Relaxed structures: GeSiO4

In GeSiO4, one O atom in 16 (next to 2 Ge and 1 Si) was replaced by N or F. All runs used one cell of 24 atoms, in which the atoms and the lattice relaxed.

N substituting for O (next to 2 Ge and 1 Si) in GeSiO4 (Cmmm), 1 in 16, spin-polarized, relaxed in r2SCAN (VASP):
{"group": "Imm2", "cell": {"a": 6.131, "b": 11.131, "c": 6.073}, "sites": [["Ge", "4d", 0, 0.125, 0.5002], ["Ge", "4d", 0, 0.3742, 0.499], ["N", "2b", 0, 0.5, 0.7056], ["O", "2a", 0, 0, 0.2968], ["O", "2a", 0, 0, 0.7026], ["O", "2b", 0, 0.5, 0.2931], ["O", "4d", 0, 0.2484, 0.7033], ["O", "4d", 0, 0.2497, 0.2965], ["O", "8e", 0.1855, 0.1245, 0.9998], ["O", "8e", 0.1865, 0.3741, 0.0006], ["Si", "2a", 0, 0, 0.9986], ["Si", "2b", 0, 0.5, 0.0058], ["Si", "4d", 0, 0.2498, 0.9989]]}

F substituting for O (next to 2 Ge and 1 Si) in GeSiO4 (Cmmm), 1 in 16, relaxed in r2SCAN (VASP):
{"group": "Imm2", "cell": {"a": 6.16, "b": 11.207, "c": 6.174}, "sites": [["F", "2a", 0, 0, 0.7312], ["Ge", "4d", 0, 0.1318, 0.485], ["Ge", "4d", 0, 0.3767, 0.5008], ["O", "2a", 0, 0, 0.2957], ["O", "2b", 0, 0.5, 0.2975], ["O", "2b", 0, 0.5, 0.7023], ["O", "4d", 0, 0.2523, 0.7033], ["O", "4d", 0, 0.2552, 0.2913], ["O", "8e", 0.1849, 0.1252, 0.002], ["O", "8e", 0.185, 0.3763, 0.9988], ["Si", "2a", 0, 0, 0.0184], ["Si", "2b", 0, 0.5, 0.9994], ["Si", "4d", 0, 0.2509, 0.9957]]}
